Relaxed structures: Si3Ge2Sn

The amount of As in Si3Ge2Sn was varied, by putting it in place of one Sn atom in cells of 54 and 30 atoms. In each cell the atoms and the lattice relaxed.

Si3Ge2Sn (I-4m2), relaxed in LDA (CP2K):
{"group": "I-4m2", "cell": {"a": 3.971, "c": 16.892}, "sites": [["Ge", "4f", 0, 0.5, 0.5942], ["Si", "2c", 0, 0.5, 0.25], ["Si", "4e", 0, 0, 0.1732], ["Sn", "2b", 0, 0, 0.5]]}

As substituting for Sn in Si3Ge2Sn (I-4m2), 11.1% As, relaxed in r2SCAN (our DFT code):
{"group": "I-4m2", "cell": {"a": 12.033, "c": 17.128}, "sites": [["As", "2a", 0, 0, 0], ["Ge", "4f", 0, 0.5, 0.5954], ["Ge", "8i", 0, 0.162, 0.9073], ["Ge", "8i", 0, 0.1666, 0.5953], ["Ge", "16j", 0.1662, 0.3329, 0.4046], ["Si", "2c", 0, 0.5, 0.25], ["Si", "4e", 0, 0, 0.3262], ["Si", "8h", 0.1663, 0.3337, 0.75], ["Si", "8i", 0, 0.1667, 0.2501], ["Si", "8i", 0, 0.3332, 0.6737], ["Si", "8i", 0, 0.3334, 0.3261], ["Si", "16j", 0.1654, 0.167, 0.1732], ["Sn", "8g", 0.1665, 0.1665, 0.5], ["Sn", "8i", 0, 0.3323, 0.0009]]}

As substituting for Sn in Si3Ge2Sn (I-4m2), 11.1% As, relaxed in PBEsol (our DFT code):
{"group": "I-4m2", "cell": {"a": 12.015, "c": 17.085}, "sites": [["As", "2a", 0, 0, 0], ["Ge", "4f", 0, 0.5, 0.5957], ["Ge", "8i", 0, 0.1621, 0.9074], ["Ge", "8i", 0, 0.1666, 0.5955], ["Ge", "16j", 0.1661, 0.3328, 0.4044], ["Si", "2c", 0, 0.5, 0.25], ["Si", "4e", 0, 0, 0.326], ["Si", "8h", 0.1663, 0.3337, 0.75], ["Si", "8i", 0, 0.1666, 0.25], ["Si", "8i", 0, 0.3331, 0.674], ["Si", "8i", 0, 0.3333, 0.3257], ["Si", "16j", 0.1655, 0.1669, 0.1733], ["Sn", "8g", 0.1665, 0.1665, 0.5], ["Sn", "8i", 0, 0.3325, 0.001]]}

As substituting for Sn in Si3Ge2Sn (I-4m2), 11.1% As, relaxed in HSE06 (our DFT code):
{"group": "I-4m2", "cell": {"a": 12.02, "c": 17.163}, "sites": [["As", "2a", 0, 0, 0], ["Ge", "4f", 0, 0.5, 0.5952], ["Ge", "8i", 0, 0.1617, 0.9075], ["Ge", "8i", 0, 0.1666, 0.5952], ["Ge", "16j", 0.1663, 0.3329, 0.4048], ["Si", "2c", 0, 0.5, 0.25], ["Si", "4e", 0, 0, 0.3262], ["Si", "8h", 0.1664, 0.3336, 0.75], ["Si", "8i", 0, 0.1667, 0.2501], ["Si", "8i", 0, 0.3332, 0.6738], ["Si", "8i", 0, 0.3334, 0.326], ["Si", "16j", 0.1654, 0.1669, 0.1732], ["Sn", "8g", 0.1665, 0.1665, 0.5], ["Sn", "8i", 0, 0.3322, 0.0008]]}

As substituting for Sn in Si3Ge2Sn (I-4m2), 11.1% As, relaxed in LDA (CP2K):
{"group": "I-4m2", "cell": {"a": 11.884, "c": 16.868}, "sites": [["As", "2a", 0, 0, 0], ["Ge", "4f", 0, 0.5, 0.5945], ["Ge", "8i", 0, 0.1626, 0.9077], ["Ge", "8i", 0, 0.1666, 0.5944], ["Ge", "16j", 0.1663, 0.3329, 0.4054], ["Si", "2c", 0, 0.5, 0.25], ["Si", "4e", 0, 0, 0.3267], ["Si", "8h", 0.1663, 0.3337, 0.75], ["Si", "8i", 0, 0.1667, 0.2501], ["Si", "8i", 0, 0.3332, 0.6733], ["Si", "8i", 0, 0.3334, 0.3265], ["Si", "16j", 0.1655, 0.167, 0.1729], ["Sn", "8g", 0.1665, 0.1665, 0.5], ["Sn", "8i", 0, 0.3322, 0.001]]}

As substituting for Sn in Si3Ge2Sn (I-4m2), 20% As, relaxed in r2SCAN (our DFT code):
{"group": "I-4", "cell": {"a": 8.962, "c": 17.032}, "sites": [["As", "2c", 0, 0.5, 0.25], ["Ge", "4e", 0, 0, 0.1548], ["Ge", "8g", 0.0952, 0.2981, 0.6537], ["Ge", "8g", 0.0975, 0.3071, 0.3423], ["Si", "2b", 0, 0, 0.5], ["Si", "4f", 0, 0.5, 0.5755], ["Si", "8g", 0.0958, 0.7988, 0.0766], ["Si", "8g", 0.0997, 0.7985, 0.4233], ["Si", "8g", 0.1027, 0.2993, 0.9989], ["Sn", "8g", 0.1043, 0.7988, 0.7515]]}

As substituting for Sn in Si3Ge2Sn (I-4m2), 20% As, relaxed in PBEsol (our DFT code):
{"group": "I-4", "cell": {"a": 8.949, "c": 16.989}, "sites": [["As", "2c", 0, 0.5, 0.25], ["Ge", "4e", 0, 0, 0.1547], ["Ge", "8g", 0.0945, 0.2978, 0.6533], ["Ge", "8g", 0.0977, 0.3073, 0.3423], ["Si", "2b", 0, 0, 0.5], ["Si", "4f", 0, 0.5, 0.575], ["Si", "8g", 0.0956, 0.7987, 0.0764], ["Si", "8g", 0.0992, 0.7984, 0.4235], ["Si", "8g", 0.103, 0.2992, 0.9988], ["Sn", "8g", 0.1047, 0.7983, 0.7517]]}

As substituting for Sn in Si3Ge2Sn (I-4m2), 20% As, relaxed in HSE06 (our DFT code):
{"group": "I-4", "cell": {"a": 8.949, "c": 17.036}, "sites": [["As", "2a", 0, 0, 0], ["Ge", "4f", 0, 0.5, 0.5954], ["Ge", "8g", 0.0951, 0.7981, 0.4039], ["Ge", "8g", 0.0973, 0.807, 0.0922], ["Si", "2c", 0, 0.5, 0.25], ["Si", "4e", 0, 0, 0.3254], ["Si", "8g", 0.096, 0.2986, 0.8264], ["Si", "8g", 0.0998, 0.2985, 0.1736], ["Si", "8g", 0.1026, 0.7992, 0.7488], ["Sn", "8g", 0.1043, 0.2989, 0.5016]]}

As substituting for Sn in Si3Ge2Sn (I-4m2), 20% As, relaxed in LDA (CP2K):
{"group": "I-4", "cell": {"a": 8.845, "c": 16.78}, "sites": [["As", "2c", 0, 0.5, 0.25], ["Ge", "4e", 0, 0, 0.1557], ["Ge", "8g", 0.095, 0.2981, 0.6545], ["Ge", "8g", 0.0979, 0.3063, 0.3418], ["Si", "2b", 0, 0, 0.5], ["Si", "4f", 0, 0.5, 0.5758], ["Si", "8g", 0.0958, 0.7989, 0.077], ["Si", "8g", 0.0997, 0.7985, 0.4229], ["Si", "8g", 0.1027, 0.2993, 0.9989], ["Sn", "8g", 0.1044, 0.7987, 0.7516]]}
